Orthorhombic Pd6In3Hf2Ga from first principles

Pd6In3Hf2Ga was built from Pd2InAl (P4/mmm) by replacing Al by Hf, then replacing 33.3% of the Hf by Ga in an ordered pattern.

How was it computed?
Our DFT code relaxed the cell in r2SCAN, with our DFT code's soft PAW datasets, plane waves to 500 eV, Gaussian smearing of 0.1 eV. A copy was also relaxed with the hybrid HSE06 (our DFT code) and PBEsol (our DFT code).

Computing times, on virtual CPUs of a shared AMD EPYC server
Method | k-points | One run
r2SCAN (our DFT code) | 7×5×7 | 1.7 min on 1 CPU
PBEsol (our DFT code) | 7×5×7 | 54 s on 1 CPU
MS0 (VASP) | 7×5×7 | not given
r2SCAN+SOC (our DFT code) | 7×5×7 | 92 s on 4 CPUs
HSE12s (our DFT code) | 7×5×7 | 59 s on 12 CPUs
HSE06 (our DFT code) | 7×5×7 | 54 s on 12 CPUs
PBEsol+DMFT (w2dynamics) | 8×6×8 | not given
One run is the wall time to compute the 12-atom cell from scratch, at fixed geometry with those k-points, plus any analysis of its bands, orbitals and charges, which differs between methods. DMFT's k-points and times are for primitive cells, which can have fewer atoms, and one run covers its bands and all the iterations of its loop.

HSE06 tends to make a metal's bands too wide and its moments too large, so a GGA is often nearer to measurement. The density of states is a broadened average over interpolated bands, and can be 20% or more from the value at the Fermi level itself.

Where are the atoms?
data_Pd6In3Hf2Ga
_symmetry_space_group_name_H-M 'Cmmm'
_symmetry_Int_Tables_number 65
_cell_length_a 4.646
_cell_length_b 13.701
_cell_length_c 6.522
_cell_angle_alpha 90
_cell_angle_beta 90
_cell_angle_gamma 90
loop_
_atom_site_label
_atom_site_fract_x
_atom_site_fract_y
_atom_site_fract_z
Ga1 0 0.5 0.5
Hf1 0 0.1603 0.5
Pd1 0 0 0.2514
Pd2 0 0.3341 0.2746
In1 0 0.5 0
In2 0 0.1719 0

What is known of its stability?
At 0 K, r2SCAN finds no imaginary vibration at the zone centre, though the machine-learned potential SevenNet-0 finds it unstable, with imaginary vibration at the zone centre (down to 40i cm⁻¹). Its r2SCAN energy of mixing from Pd2InHf and Pd2InGa in the P4/mmm structure is −17 meV/atom.

What does the calculation predict?
Property | Method and value
Formation energy (eV/atom) | r2SCAN gives −0.657, HSE06 gives −0.799, PBEsol gives −0.637
Volume per atom (Å³) | r2SCAN gives 17.30, HSE06 gives 17.36, PBEsol gives 16.98
Bulk modulus (GPa) | PBEsol gives 144
Density of states within 0.4 eV of E_F (states/eV per atom) | r2SCAN gives 0.34, HSE06 gives 0.28, PBEsol gives 0.37

It has no band gap in r2SCAN. It has none in HSE12s or HSE06 either. Dynamical mean-field theory (PBEsol+DMFT in w2dynamics; U = 5.1 eV and J = 0.7 eV on Pd d) describes the paramagnet at 600 K. Such results depend on U and J. The paramagnet is a Fermi liquid. It has a mass enhancement of 1.0 and no large unscreened d moment.